Relaxed structures: AgZnPS4

In AgZnPS4, one P atom in 5 was replaced by Si, Ge or As. All runs used one cell of 35 atoms, in which the atoms and the lattice relaxed.

Si substituting for P in AgZnPS4 (I-4), 1 in 5, relaxed in r2SCAN (VASP):
{"group": "I-4", "cell": {"a": 12.983, "c": 9.212}, "sites": [["Ag", "2d", 0, 0.5, 0.75], ["Ag", "8g", 0.0995, 0.196, 0.2508], ["P", "8g", 0.0997, 0.6988, 0.4978], ["S", "8g", 0.0348, 0.3383, 0.6028], ["S", "8g", 0.0357, 0.8618, 0.8872], ["S", "8g", 0.067, 0.832, 0.3873], ["S", "8g", 0.0683, 0.3634, 0.1163], ["S", "8g", 0.2294, 0.7325, 0.6146], ["Si", "2a", 0, 0, 0], ["Zn", "2c", 0, 0.5, 0.25], ["Zn", "8g", 0.0949, 0.2029, 0.7484]]}

Si substituting for P in AgZnPS4 (I-4), 1 in 5, relaxed in PBEsol (VASP):
{"group": "I-4", "cell": {"a": 12.733, "c": 9.244}, "sites": [["Ag", "2d", 0, 0.5, 0.75], ["Ag", "8g", 0.0999, 0.197, 0.2507], ["P", "8g", 0.0996, 0.699, 0.4983], ["S", "8g", 0.0377, 0.3404, 0.6033], ["S", "8g", 0.0383, 0.8587, 0.8885], ["S", "8g", 0.0639, 0.835, 0.3883], ["S", "8g", 0.0648, 0.3612, 0.1137], ["S", "8g", 0.2334, 0.7358, 0.6119], ["Si", "2a", 0, 0, 0], ["Zn", "2c", 0, 0.5, 0.25], ["Zn", "8g", 0.0961, 0.2025, 0.7492]]}

Ge substituting for P in AgZnPS4 (I-4), 1 in 5, relaxed in r2SCAN (VASP):
{"group": "I-4", "cell": {"a": 12.99, "c": 9.245}, "sites": [["Ag", "2d", 0, 0.5, 0.75], ["Ag", "8g", 0.0993, 0.196, 0.2546], ["Ge", "2a", 0, 0, 0], ["P", "8g", 0.0999, 0.698, 0.4971], ["S", "8g", 0.035, 0.3398, 0.5998], ["S", "8g", 0.0377, 0.8557, 0.8837], ["S", "8g", 0.0677, 0.8321, 0.3883], ["S", "8g", 0.0686, 0.3628, 0.1186], ["S", "8g", 0.2292, 0.7314, 0.6146], ["Zn", "2c", 0, 0.5, 0.25], ["Zn", "8g", 0.0949, 0.2039, 0.7454]]}

Ge substituting for P in AgZnPS4 (I-4), 1 in 5, relaxed in PBEsol (VASP):
{"group": "I-4", "cell": {"a": 12.735, "c": 9.282}, "sites": [["Ag", "2d", 0, 0.5, 0.75], ["Ag", "8g", 0.0996, 0.1969, 0.255], ["Ge", "2a", 0, 0, 0], ["P", "8g", 0.1002, 0.6981, 0.4974], ["S", "8g", 0.0378, 0.3422, 0.5999], ["S", "8g", 0.0405, 0.8526, 0.885], ["S", "8g", 0.0648, 0.3604, 0.1161], ["S", "8g", 0.0651, 0.835, 0.389], ["S", "8g", 0.2333, 0.7342, 0.6121], ["Zn", "2c", 0, 0.5, 0.25], ["Zn", "8g", 0.0951, 0.2043, 0.7462]]}

As substituting for P in AgZnPS4 (I-4), 1 in 5, relaxed in r2SCAN (VASP):
{"group": "I-4", "cell": {"a": 12.95, "c": 9.327}, "sites": [["Ag", "2c", 0, 0.5, 0.25], ["Ag", "8g", 0.0997, 0.8, 0.754], ["As", "2b", 0, 0, 0.5], ["P", "8g", 0.1005, 0.3012, 0.9986], ["S", "8g", 0.0332, 0.6626, 0.1062], ["S", "8g", 0.0374, 0.1411, 0.3835], ["S", "8g", 0.0664, 0.1678, 0.8893], ["S", "8g", 0.0673, 0.6359, 0.6134], ["S", "8g", 0.2321, 0.2666, 0.111], ["Zn", "2d", 0, 0.5, 0.75], ["Zn", "8g", 0.0994, 0.7971, 0.2461]]}

As substituting for P in AgZnPS4 (I-4), 1 in 5, relaxed in PBEsol (VASP):
{"group": "I-4", "cell": {"a": 12.692, "c": 9.365}, "sites": [["Ag", "2c", 0, 0.5, 0.25], ["Ag", "8g", 0.1, 0.8001, 0.7538], ["As", "2b", 0, 0, 0.5], ["P", "8g", 0.1006, 0.3013, 0.9987], ["S", "8g", 0.0364, 0.6598, 0.1048], ["S", "8g", 0.0401, 0.145, 0.3845], ["S", "8g", 0.0636, 0.1646, 0.8911], ["S", "8g", 0.0638, 0.6386, 0.6119], ["S", "8g", 0.2358, 0.2642, 0.1094], ["Zn", "2d", 0, 0.5, 0.75], ["Zn", "8g", 0.0995, 0.7972, 0.2456]]}
